Relaxed structures: Sn2GeSeTe2

Biaxial strain was applied to Sn2GeSeTe2 in the (0001) plane. Positive strain is tensile. Indices refer to the conventional cell of the ordered crystal (P-3m1). The atoms and the rest of the lattice relaxed, so that the only stress is the imposed one.

Sn2GeSeTe2 (P-3m1), unstable to distortion according to a learned potential, relaxed in PBEsol (Quantum ESPRESSO):
{"group": "P-3m1", "cell": {"a": 4.254, "c": 10.58}, "sites": [["Ge", "1b", 0, 0, 0.5], ["Se", "1a", 0, 0, 0], ["Sn", "2d", "1/3", "2/3", 0.8403], ["Te", "2d", "1/3", "2/3", 0.3424]]}

Sn2GeSeTe2 (P-3m1), -1.6% biaxial strain in the (0001) plane, relaxed in PBEsol (Quantum ESPRESSO):
{"group": "P-3m1", "cell": {"a": 4.186, "c": 10.758}, "sites": [["Ge", "1b", 0, 0, 0.5], ["Se", "1a", 0, 0, 0], ["Sn", "2d", "1/3", "2/3", 0.8397], ["Te", "2d", "1/3", "2/3", 0.3429]]}

Sn2GeSeTe2 (P-3m1), -0.8% biaxial strain in the (0001) plane, relaxed in PBEsol (Quantum ESPRESSO):
{"group": "P-3m1", "cell": {"a": 4.22, "c": 10.671}, "sites": [["Ge", "1b", 0, 0, 0.5], ["Se", "1a", 0, 0, 0], ["Sn", "2d", "1/3", "2/3", 0.84], ["Te", "2d", "1/3", "2/3", 0.3426]]}

Sn2GeSeTe2 (P-3m1), +0.8% biaxial strain in the (0001) plane, relaxed in PBEsol (Quantum ESPRESSO):
{"group": "P-3m1", "cell": {"a": 4.288, "c": 10.452}, "sites": [["Ge", "1b", 0, 0, 0.5], ["Se", "1a", 0, 0, 0], ["Sn", "2d", "1/3", "2/3", 0.8406], ["Te", "2d", "1/3", "2/3", 0.342]]}

Sn2GeSeTe2 (P-3m1), +1.6% biaxial strain in the (0001) plane, relaxed in PBEsol (Quantum ESPRESSO):
{"group": "P-3m1", "cell": {"a": 4.322, "c": 10.353}, "sites": [["Ge", "1b", 0, 0, 0.5], ["Se", "1a", 0, 0, 0], ["Sn", "2d", "1/3", "2/3", 0.841], ["Te", "2d", "1/3", "2/3", 0.3417]]}

Sn2GeSeTe2 (P-3m1), +1.6% biaxial strain in the (0001) plane, other dimensions held, relaxed in PBEsol (Quantum ESPRESSO):
{"group": "P-3m1", "cell": {"a": 4.322, "c": 10.579}, "sites": [["Ge", "1b", 0, 0, 0.5], ["Se", "1a", 0, 0, 0], ["Sn", "2d", "1/3", "2/3", 0.8406], ["Te", "2d", "1/3", "2/3", 0.3422]]}
